Relaxed structures: ZnWO4

In ZnWO4, one O atom in 16 (3-fold site) was replaced by H, Si or Br. All runs used one cell of 24 atoms, in which the atoms and the lattice relaxed.

ZnWO4 (P2/c), relaxed in r2SCAN+SOC:
{"group": "P2/c", "cell": {"a": 4.673, "b": 5.725, "c": 4.91, "beta": 90.58}, "sites": [["O", "4g", 0.2439, 0.1241, 0.5967], ["O", "4g", 0.2832, 0.3941, 0.0633], ["W", "2f", 0.5, 0.317, 0.75], ["Zn", "2e", 0, 0.1797, 0.25]]}

H substituting for O (3-fold site) in ZnWO4 (P2/c), 1 in 16, spin-polarized, relaxed in HSE06:
24
Lattice="-4.6369 -0.1006 -4.9275 4.7503 0.1096 -4.9354 -4.8221 -5.8673 0.0077" pbc="T T T"
O -3.608 -5.037 -9.365
W -2.365 -3.957 -8.708
Zn 0.069 -0.992 -8.613
O -5.867 -5.179 -7.888
O -1.383 -2.376 -7.65
H -3.375 -3.744 -7.051
O 1.193 -0.712 -6.916
Zn -4.647 -4.796 -6.233
W -2.218 -1.847 -6.084
O -1.1 -0.695 -5.402
O 3.572 -0.675 -5.385
O -6.028 -3.653 -5.315
O -1.393 -3.507 -5.261
O -3.352 -2.312 -4.606
O 1.355 -2.195 -4.627
O -3.563 -5.062 -4.479
W -2.434 -3.966 -3.684
Zn -0.009 -0.962 -3.626
O -5.864 -5.184 -2.92
O -1.337 -2.332 -2.764
O -3.42 -3.545 -2.173
O 1.149 -0.767 -1.942
Zn -4.809 -4.811 -1.285
W -2.322 -1.885 -1.221

H substituting for O (3-fold site) in ZnWO4 (P2/c), 1 in 16, spin-polarized, relaxed in PBEsol:
24
Lattice="-4.6149 -0.0169 -4.918 4.7114 0.0384 -4.9107 -4.697 -5.7336 0.008" pbc="T T T"
W -2.232 -3.859 -8.661
Zn 0.082 -0.965 -8.604
O -5.743 -5.021 -7.846
O -1.285 -2.289 -7.669
H -3.328 -3.531 -7.046
O 1.178 -0.679 -6.901
Zn -4.555 -4.693 -6.194
W -2.221 -1.812 -6.099
O -1.088 -0.657 -5.374
O 3.581 -0.68 -5.364
O -5.917 -3.499 -5.284
O -1.336 -3.46 -5.264
O -3.324 -2.266 -4.598
O 1.358 -2.218 -4.586
O -8.215 -4.986 -4.412
O -3.522 -5.008 -4.443
W -2.344 -3.89 -3.665
Zn 0.029 -0.96 -3.652
O -5.797 -5.029 -2.88
O -1.298 -2.262 -2.773
O -3.354 -3.467 -2.125
O 1.133 -0.766 -1.957
Zn -4.686 -4.731 -1.221
W -2.321 -1.817 -1.229

H substituting for O (3-fold site) in ZnWO4 (P2/c), 1 in 16, spin-polarized, relaxed in r2SCAN:
24
Lattice="-4.6278 -0.0751 -4.9402 4.7118 0.0793 -4.9206 -4.7642 -5.8046 -0.0088" pbc="T T T"
O -3.597 -5.012 -9.381
W -2.341 -3.933 -8.712
Zn 0.045 -0.992 -8.612
O -5.831 -5.13 -7.89
O -1.361 -2.342 -7.671
H -3.38 -3.693 -7.056
O 1.166 -0.7 -6.921
Zn -4.601 -4.736 -6.251
W -2.219 -1.822 -6.096
O -1.1 -0.668 -5.392
O 3.559 -0.663 -5.372
O -5.98 -3.596 -5.336
O -1.375 -3.486 -5.273
O -3.353 -2.29 -4.616
O 1.338 -2.199 -4.622
O -3.553 -5.049 -4.484
W -2.408 -3.942 -3.687
Zn 0.011 -0.948 -3.646
O -5.826 -5.124 -2.92
O -1.312 -2.301 -2.783
O -3.403 -3.512 -2.171
O 1.139 -0.756 -1.95
Zn -4.759 -4.784 -1.276
W -2.307 -1.846 -1.237

H substituting for O (3-fold site) in ZnWO4 (P2/c), 1 in 16, spin-polarized, relaxed in HISS:
24
Lattice="-4.6144 -0.0941 -4.9107 4.7244 0.1077 -4.916 -4.793 -5.8237 0.0092" pbc="T T T"
O -3.589 -5.001 -9.329
W -2.355 -3.924 -8.672
Zn 0.071 -0.977 -8.586
O -5.836 -5.136 -7.857
O -1.376 -2.352 -7.624
H -3.348 -3.712 -7.023
O 1.185 -0.702 -6.887
Zn -4.633 -4.771 -6.197
W -2.208 -1.829 -6.063
O -1.095 -0.685 -5.384
O 3.55 -0.67 -5.367
O -5.993 -3.618 -5.299
O -1.382 -3.479 -5.241
O -3.333 -2.292 -4.589
O 1.346 -2.173 -4.607
O -3.539 -5.023 -4.462
W -2.415 -3.936 -3.669
Zn -0.011 -0.949 -3.611
O -5.827 -5.146 -2.909
O -1.333 -2.312 -2.759
O -3.398 -3.518 -2.161
O 1.145 -0.764 -1.934
Zn -4.781 -4.776 -1.281
W -2.313 -1.87 -1.216

Si substituting for O (3-fold site) in ZnWO4 (P2/c), 1 in 16, relaxed in HSE06:
24
Lattice="-4.5438 -0.1161 -5.1139 4.7127 0.0995 -5.1851 -4.7588 -5.9889 0.0241" pbc="T T T"
W -2.268 -4.056 -9.061
Zn 0.243 -0.958 -9.119
O -1.21 -2.388 -8.039
Si -4.024 -3.477 -7.3
O 1.295 -0.909 -7.308
W -2.139 -1.921 -6.542
Zn -4.714 -5.427 -6.327
O -1.386 -3.64 -5.607
O -1.035 -0.824 -5.471
O -5.966 -3.697 -5.4
O 1.341 -2.155 -4.851
O -8.108 -5.255 -4.698
O -3.09 -2.29 -4.646
O -3.64 -5.15 -4.517
W -2.418 -4.022 -3.956
Zn -0.05 -0.906 -3.755
O -1.194 -5.222 -3.45
O -5.937 -5.217 -2.882
O -0.877 -2.505 -2.715
O -3.169 -3.629 -2.266
O 1.223 -0.634 -2.093
Zn -4.684 -4.876 -1.287
W -2.316 -2.026 -1.152
O -1.125 -0.866 -0.557

Si substituting for O (3-fold site) in ZnWO4 (P2/c), 1 in 16, relaxed in PBEsol:
24
Lattice="-4.512 -0.0844 -5.0941 4.6859 0.0901 -5.1709 -4.7034 -5.9236 0.0399" pbc="T T T"
Zn 0.289 -0.878 -9.096
W -2.198 -3.959 -8.992
O -1.16 -2.353 -8.039
Si -4.004 -3.429 -7.302
O 1.285 -0.873 -7.294
W -2.098 -1.898 -6.518
Zn -4.645 -5.357 -6.294
O -1.349 -3.594 -5.585
O -5.901 -3.652 -5.409
O -1.019 -0.79 -5.443
O 1.312 -2.109 -4.796
O -8.017 -5.183 -4.672
O -3.083 -2.256 -4.654
O -3.608 -5.107 -4.502
W -2.385 -3.958 -3.914
Zn -0.047 -0.861 -3.723
O -1.147 -5.173 -3.406
O -5.866 -5.165 -2.837
O -0.89 -2.486 -2.744
O -3.176 -3.588 -2.232
O 1.212 -0.636 -2.088
Zn -4.639 -4.875 -1.228
W -2.313 -2.004 -1.119
O -1.085 -0.836 -0.548

Si substituting for O (3-fold site) in ZnWO4 (P2/c), 1 in 16, relaxed in r2SCAN:
24
Lattice="-4.5311 -0.1026 -5.1129 4.6947 0.095 -5.1799 -4.7323 -5.9446 0.0272" pbc="T T T"
Zn 0.245 -0.93 -9.11
W -2.241 -4.016 -9.033
O -1.177 -2.366 -8.053
Si -4.015 -3.438 -7.319
O 1.279 -0.876 -7.308
W -2.113 -1.906 -6.542
Zn -4.699 -5.364 -6.331
O -1.362 -3.615 -5.6
O -1.031 -0.793 -5.465
O -5.945 -3.675 -5.415
O 1.319 -2.117 -4.833
O -8.071 -5.224 -4.691
O -3.093 -2.268 -4.651
O -3.635 -5.127 -4.529
W -2.412 -3.991 -3.941
Zn -0.044 -0.87 -3.75
O -1.187 -5.206 -3.42
O -5.895 -5.197 -2.866
O -0.874 -2.482 -2.737
O -3.178 -3.602 -2.255
O 1.227 -0.62 -2.093
Zn -4.666 -4.897 -1.253
W -2.319 -2.001 -1.143
O -1.101 -0.839 -0.557

Si substituting for O (3-fold site) in ZnWO4 (P2/c), 1 in 16, relaxed in r2SCAN+SOC:
24
Lattice="-4.5328 -0.1041 -5.1117 4.6955 0.0944 -5.1779 -4.7342 -5.9433 0.0255" pbc="T T T"
Zn 0.238 -0.94 -9.106
W -2.246 -4.018 -9.034
O -1.176 -2.363 -8.05
Si -4.017 -3.436 -7.317
O 1.278 -0.876 -7.305
W -2.114 -1.907 -6.54
Zn -4.703 -5.363 -6.333
O -1.364 -3.615 -5.597
O -1.032 -0.794 -5.465
O -5.946 -3.674 -5.412
O 1.321 -2.12 -4.833
O -8.075 -5.224 -4.691
O -3.096 -2.27 -4.648
O -3.636 -5.128 -4.528
W -2.415 -3.992 -3.94
Zn -0.04 -0.868 -3.752
O -1.189 -5.205 -3.419
O -5.896 -5.194 -2.87
O -0.874 -2.479 -2.735
O -3.176 -3.601 -2.254
O 1.228 -0.618 -2.091
Zn -4.67 -4.9 -1.254
W -2.319 -2 -1.146
O -1.101 -0.839 -0.559

Si substituting for O (3-fold site) in ZnWO4 (P2/c), 1 in 16, relaxed in HISS:
24
Lattice="-4.5226 -0.112 -5.0972 4.6839 0.0973 -5.1621 -4.7297 -5.9529 0.0219" pbc="T T T"
Zn 0.224 -0.959 -9.079
W -2.26 -4.043 -9.034
O -1.214 -2.372 -8.007
Si -4.003 -3.457 -7.271
O 1.278 -0.904 -7.275
W -2.134 -1.899 -6.516
Zn -4.675 -5.393 -6.296
O -1.379 -3.617 -5.584
O -5.93 -3.662 -5.379
O -1.032 -0.807 -5.445
O 1.334 -2.148 -4.834
O -8.073 -5.222 -4.687
O -3.074 -2.268 -4.626
O -3.616 -5.117 -4.498
W -2.399 -3.997 -3.943
Zn -0.049 -0.896 -3.745
O -1.189 -5.193 -3.435
O -5.902 -5.19 -2.88
O -0.87 -2.493 -2.705
O -3.149 -3.603 -2.258
O 1.217 -0.626 -2.09
Zn -4.664 -4.859 -1.287
W -2.304 -2.013 -1.155
O -1.119 -0.857 -0.564

Br substituting for O (3-fold site) in ZnWO4 (P2/c), 1 in 16, spin-polarized, relaxed in HSE06:
24
Lattice="-4.5418 -0.247 -4.2601 6.5759 0.1023 -6.0429 -5.7669 -6.1067 0.7883" pbc="T T T"
W -1.016 -4.127 -8.842
O 3.082 -0.795 -7.851
O -0.586 -2.819 -7.341
Br -3.172 -3.951 -7.221
O -5.855 -5.48 -6.799
O 5.323 -0.85 -6.13
W -1.515 -2.197 -5.894
O 2.936 -2.279 -5.55
O -0.323 -1.086 -5.114
Zn -5.187 -5.439 -5
O -1.07 -3.77 -4.878
O -2.892 -2.344 -4.469
O -3.466 -5.151 -4.232
O -6.287 -4.019 -4.184
Zn -4.018 -0.937 -3.669
O -8.747 -5.409 -3.565
W -2.3 -4.086 -3.456
Zn 0.003 -1.244 -3.083
O 1.849 -0.759 -2.406
O -1.296 -2.504 -2.336
O -3.478 -3.562 -2.031
O -6.309 -5.416 -1.938
Zn -4.6 -4.914 -1.253
W -2.449 -1.98 -0.89

Br substituting for O (3-fold site) in ZnWO4 (P2/c), 1 in 16, spin-polarized, relaxed in PBEsol:
24
Lattice="-4.4884 -0.1964 -4.2592 6.506 0.0556 -6.0471 -5.6485 -6.0584 0.8034" pbc="T T T"
W -0.911 -4.052 -8.78
O 3.015 -0.813 -7.882
O -0.538 -2.778 -7.37
Br -3.075 -3.934 -7.215
O -5.717 -5.434 -6.774
O 5.269 -0.856 -6.161
W -1.502 -2.164 -5.868
O 2.889 -2.335 -5.558
O -0.281 -1.036 -5.104
Zn -5.104 -5.368 -4.98
O -0.997 -3.742 -4.862
O -2.862 -2.324 -4.459
O -3.394 -5.138 -4.239
O -6.147 -3.916 -4.143
Zn -3.961 -0.884 -3.701
O -8.581 -5.333 -3.526
W -2.213 -4.074 -3.442
Zn 0.019 -1.243 -3.12
O 1.792 -0.754 -2.418
O -1.248 -2.481 -2.348
O -3.407 -3.555 -1.998
O -6.211 -5.34 -1.939
Zn -4.465 -4.926 -1.188
W -2.445 -1.963 -0.911

Br substituting for O (3-fold site) in ZnWO4 (P2/c), 1 in 16, spin-polarized, relaxed in r2SCAN:
24
Lattice="-4.5189 -0.2571 -4.2888 6.4611 0.1209 -5.9974 -5.7124 -6.0934 0.7511" pbc="T T T"
W -1.069 -4.102 -8.839
O 2.921 -0.764 -7.833
O -0.597 -2.807 -7.365
Br -3.196 -3.939 -7.206
O -5.826 -5.498 -6.827
O 5.185 -0.781 -6.1
W -1.515 -2.18 -5.892
O 2.811 -2.263 -5.526
O -0.312 -1.07 -5.108
Zn -5.149 -5.431 -5.048
O -1.059 -3.766 -4.883
O -2.908 -2.342 -4.483
O -3.451 -5.179 -4.257
O -6.234 -4.001 -4.231
Zn -4.032 -0.935 -3.697
O -8.698 -5.416 -3.612
W -2.301 -4.093 -3.466
Zn 0.017 -1.251 -3.097
O -1.308 -2.478 -2.356
O 1.829 -0.726 -2.397
O -6.272 -5.429 -1.985
O -3.488 -3.562 -2.046
Zn -4.588 -4.91 -1.25
W -2.463 -1.951 -0.917

Br substituting for O (3-fold site) in ZnWO4 (P2/c), 1 in 16, spin-polarized, relaxed in HISS:
24
Lattice="-4.5123 -0.2361 -4.2515 6.5129 0.0954 -6.009 -5.7098 -6.0751 0.7794" pbc="T T T"
W -1.017 -4.106 -8.804
O 3.041 -0.808 -7.826
O -0.579 -2.788 -7.316
Br -3.137 -3.954 -7.173
O -5.805 -5.44 -6.777
O 5.265 -0.857 -6.111
W -1.51 -2.178 -5.88
O 2.892 -2.273 -5.522
O -0.335 -1.067 -5.095
Zn -5.138 -5.404 -4.987
O -1.048 -3.738 -4.858
O -2.873 -2.33 -4.456
O -3.432 -5.115 -4.211
O -6.234 -3.986 -4.177
Zn -3.998 -0.927 -3.668
O -8.674 -5.378 -3.566
W -2.264 -4.061 -3.444
Zn -0.018 -1.216 -3.077
O 1.825 -0.768 -2.398
O -1.284 -2.487 -2.337
O -3.441 -3.552 -2.016
O -6.257 -5.383 -1.931
Zn -4.56 -4.892 -1.243
W -2.442 -1.977 -0.891
